Ta2N2PBr (Pc)

Ta2N2PBr was derived from Ta2N2PCl (Pc; itself made from TaNO by substitution) by replacing Cl by Br.

How was it computed?
VASP relaxed the cell in PBE, with PBE PAW potentials (N, P, Br, Ta_pv), a 520 eV cutoff, Gaussian smearing of 0.1 eV. A copy was also relaxed with the machine-learned potential PET-OMAD-S.

Computing times, on virtual CPUs of a shared server
Method | k-points | One run
PBE (VASP) | 6×6×6 | 2.6 min on 6 CPUs
r2SCAN (VASP) | 6×6×6 | 4.4 min on 12 CPUs
PET-OMAD-S | n/a | under 1 s on 1 CPU
One run is the wall time to compute the 12-atom cell from scratch, at fixed geometry with those k-points, plus any analysis of its bands, orbitals and charges, which differs between methods.

An atom moved by 1.3 Å as the cell relaxed, so its bonds may not be those that it was built with. The cell's proportions changed by 63% as it relaxed. A machine-learned potential finds that this structure, once disturbed, distorts and gains at least 11 meV per atom. The density of states is a broadened average over interpolated bands, and can be 20% or more from the value at the Fermi level itself. The formation energy's elemental references include the Br2 molecule and orthorhombic P.

Where are the atoms?
The crystal is monoclinic (Pc). Its primitive cell in extended XYZ format, in Å:
12
Lattice="1.4869 -9.0506 0 0 0 5.1875 -5.2435 0.2773 0" pbc="T T T"
N -4.376 -3.779 2.655
N -1.796 -4.811 5.168
N -4.418 -4.672 0.02
N -1.754 -3.918 2.532
P 0.709 -7.334 2.614
P -1.913 -7.195 2.574
Br -2.145 -1.592 4.368
Br -4.767 -1.454 0.82
Ta -3.129 -3.477 1.084
Ta -3.154 -5.188 3.609
Ta -0.533 -5.327 1.579
Ta -0.507 -3.616 4.103

What does the calculation predict?
Property | Method and value
Formation energy (eV/atom) | PBE gives −0.642, PET-OMAD-S gives −0.724
Volume per atom (Å³) | PBE gives 20.34, PET-OMAD-S gives 18.66
Density of states within 0.4 eV of E_F (states/eV per atom) | PBE gives 0.36

It has no band gap in PBE, and the states at the Fermi level are mainly Ta d.

What is known of its stability?
At 0 K, PET-OMAD-S finds it unstable, with imaginary vibration at the zone centre (down to 213i cm⁻¹).